NbV3Rh12 (Im-3m)

NbV3Rh12 was derived from VRh3 (Pm-3m) by replacing 25% of the V by Sb in an ordered pattern, then replacing Sb by Nb.

Method
The geometry is from r2SCAN (VASP, 500 eV cutoff) under symmetry constraints. Single-point runs followed with optB86b-vdW (VASP). Values from PBEsol (GPAW) and the machine-learned potential PET-MAD-S 1.6 follow a separate relaxation.

Computing times, on virtual CPUs of a shared Intel Xeon server
Method | k-points | One run
r2SCAN (VASP) | 7×7×7 | not given
r2SCAN (GPAW) | 7×7×7 | 22 min on 8 CPUs
PBEsol (GPAW) | 7×7×7 | 3.5 min on 8 CPUs
optB86b-vdW (VASP) | 7×7×7 | not given
mBEEF (VASP) | 7×7×7 | not given
PET-MAD-S 1.6 | n/a | under 1 s on 1 CPU
One run is the wall time to compute the 16-atom cell from scratch, at fixed geometry with those k-points, plus any analysis of its bands, orbitals and charges, which differs between methods.

The density of states is a broadened average over interpolated bands, and can be 20% or more from the value at the Fermi level itself.

Structure
data_NbV3Rh12
_symmetry_space_group_name_H-M 'Im-3m'
_symmetry_Int_Tables_number 229
_cell_length_a 7.606
_cell_length_b 7.606
_cell_length_c 7.606
_cell_angle_alpha 90
_cell_angle_beta 90
_cell_angle_gamma 90
loop_
_atom_site_label
_atom_site_fract_x
_atom_site_fract_y
_atom_site_fract_z
Nb1 0 0 0
V1 0 0 0.5
Rh1 0 0.2525 0.2525

Properties
Property | Method and value
Formation energy (eV/atom) | r2SCAN gives −0.449, PBEsol gives −0.424, PET-MAD-S 1.6 gives −0.451
Volume per atom (Å³) | r2SCAN gives 13.75, PBEsol gives 13.60, PET-MAD-S 1.6 gives 13.69
Bulk modulus (GPa) | PET-MAD-S 1.6 gives 238
Density of states within 0.4 eV of E_F (states/eV per atom) | r2SCAN gives 0.65, PBEsol gives 0.72, optB86b-vdW gives 0.74

It has no band gap in r2SCAN, and the states at the Fermi level are mainly Rh d.

Stability
At 0 K, PET-MAD-S 1.6 finds no imaginary vibration at the zone centre.